Relaxed structures: NaPH6

In NaPH6, a fraction x of the P atoms was replaced by As. Every composition used one cell of 24 atoms with 3 of these sites, and the atoms and the lattice relaxed.

NaPH6 (R-3m), relaxed in PBE (GPAW):
{"group": "R-3m", "cell": {"a": 6.381, "c": 5.974}, "sites": [["H", "18h", 0.111, 0.5555, 0.8121], ["Na", "3b", 0, 0, 0.5], ["P", "3a", 0, 0, 0]]}

NaAsH6 (R-3m), relaxed in PBE (GPAW):
{"group": "R-3m", "cell": {"a": 6.549, "c": 6.161}, "sites": [["As", "3a", 0, 0, 0], ["H", "18h", 0.0978, 0.5489, 0.8215], ["Na", "3b", 0, 0, 0.5]]}
